Relaxed structures: CaSnO3

In CaSnO3, every Sn atom was replaced by Ti or Hf. Each began in the structure of CaSnO3, and the atoms and the lattice relaxed within its symmetry.

CaHfO3 (Pm-3m), unstable to distortion according to a learned potential, relaxed in PBEsol (VASP):
{"group": "Pm-3m", "cell": {"a": 4.062}, "sites": [["Ca", "1a", 0, 0, 0], ["Hf", "1b", 0.5, 0.5, 0.5], ["O", "3c", 0, 0.5, 0.5]]}

CaHfO3 (Pm-3m), unstable to distortion according to a learned potential, relaxed in revTPSS (VASP):
{"group": "Pm-3m", "cell": {"a": 4.086}, "sites": [["Ca", "1a", 0, 0, 0], ["Hf", "1b", 0.5, 0.5, 0.5], ["O", "3c", 0, 0.5, 0.5]]}

CaTiO3 (Pm-3m), held on the lattice of CaSnO3, relaxed in PBEsol (VASP):
{"group": "Pm-3m", "cell": {"a": 4.023}, "sites": [["Ca", "1a", 0, 0, 0], ["O", "3c", 0, 0.5, 0.5], ["Ti", "1b", 0.5, 0.5, 0.5]]}

CaTiO3 (Pm-3m), held on the lattice of CaSnO3, relaxed in PBE (GPAW):
{"group": "Pm-3m", "cell": {"a": 4.056}, "sites": [["Ca", "1a", 0, 0, 0], ["O", "3c", 0, 0.5, 0.5], ["Ti", "1b", 0.5, 0.5, 0.5]]}

CaTiO3 (Pm-3m), held on the lattice of CaSnO3, relaxed in revTPSS (VASP):
{"group": "Pm-3m", "cell": {"a": 4.057}, "sites": [["Ca", "1a", 0, 0, 0], ["O", "3c", 0, 0.5, 0.5], ["Ti", "1b", 0.5, 0.5, 0.5]]}
